Computed properties of Au8AgSn2 (C2/m)

The starting structure is a calculated one from the Alexandria database (agm003528646).

Structure relaxed by PBEsol in the program GPAW.

Computing times, on virtual CPUs of a shared Intel Xeon server
Method | k-points | One run
PBEsol (GPAW) | 7×5×7 | 3 min on 8 CPUs
r2SCAN (VASP) | 7×5×7 | not given
One run is the wall time to compute the 11-atom cell from scratch, at fixed geometry with those k-points, plus any analysis of its bands, orbitals and charges, which differs between methods.

The density of states is a broadened average over interpolated bands, and can be 20% or more from the value at the Fermi level itself. The k-mesh alone can make changes of about 3% in the density of states, so its trend here is hardly resolved.

Formation energy (eV/atom): PBEsol gives −0.058
Volume per atom (Å³): PBEsol gives 18.26
Density of states within 0.4 eV of E_F (states/eV per atom): PBEsol gives 0.29

It has no band gap in PBEsol. The machine-learned potential SevenNet-l3i5 has no result, as it relaxes the parent to another structure.

The crystal is monoclinic (C2/m). Its primitive cell in extended XYZ format, in Å:
11
Lattice="0 4.1498 0 -1.6831 0 6.3392 7.6347 -2.0749 0.0006" pbc="T T T"
Ag 0 0 0
Sn 3.69 0 2.186
Sn 2.261 2.075 4.154
Au 0.612 0 2.828
Au 5.34 2.075 3.512
Au 1.159 0 5.779
Au 4.793 2.075 0.561
Au 4.209 0 5.207
Au 1.742 2.075 1.133
Au 6.546 0 1.731
Au -0.594 2.075 4.609